HfTiPd2W2 (Imm2)

This crystal was derived from HfTiNi4 (F-43m) by replacing 50% of the Ni by W in an ordered pattern, then replacing Ni by Pd.

Structure relaxed by r2SCAN in our DFT code. Relaxed separately: the hybrid HSE06 (our DFT code), PBEsol (our DFT code) and the machine-learned potential PET-OMat-S.

Computing times, on virtual CPUs of a shared AMD EPYC server
Method | k-points | One run
r2SCAN (our DFT code) | 9×9×9 | 2 min on 1 CPU
PBEsol (our DFT code) | 9×9×9 | 86 s on 1 CPU
TASK (VASP) | 9×9×9 | not given
r2SCAN+rVV10 (our DFT code) | 9×9×9 | 78 s on 1 CPU
HSE06 (our DFT code) | 7×7×7 | 70 s on 6 CPUs
PET-OMat-S | n/a | under 1 s on 1 CPU
One run is the wall time to compute the 6-atom cell from scratch, at fixed geometry with those k-points, plus any analysis of its bands, orbitals and charges, which differs between methods.

HSE06 tends to make a metal's bands too wide and its moments too large, so a GGA is often nearer to measurement. The density of states is a broadened average over interpolated bands, and can be 20% or more from the value at the Fermi level itself.

Formation energy (eV/atom): r2SCAN gives −0.050, HSE06 gives −0.050, PBEsol gives −0.090, PET-OMat-S gives −0.062
Volume per atom (Å³): r2SCAN gives 17.03, HSE06 gives 16.97, PBEsol gives 16.73, PET-OMat-S gives 17.31
Density of states at E_F (states/eV per atom): r2SCAN gives 0.95, HSE06 gives 0.53, PBEsol gives 1.04
Highest phonon at Γ (cm⁻¹): r2SCAN gives 292, HSE06 gives 296, PBEsol gives 298, PET-OMat-S gives 282

It has no band gap in r2SCAN, and the states at the Fermi level are mainly W d and Ti d. It has none in HSE06 either.

At 0 K, r2SCAN finds it unstable, with imaginary vibration at the zone centre (down to 28i cm⁻¹).

data_HfTiPd2W2
_symmetry_space_group_name_H-M 'Imm2'
_symmetry_Int_Tables_number 44
_cell_length_a 5.043
_cell_length_b 5.206
_cell_length_c 7.783
_cell_angle_alpha 90
_cell_angle_beta 90
_cell_angle_gamma 90
loop_
_atom_site_label
_atom_site_fract_x
_atom_site_fract_y
_atom_site_fract_z
Ti1 0.5 0 0.2661
Pd1 0 0.2461 0.3697
W1 0.2483 0 0.6242
Hf1 0 0 0.9961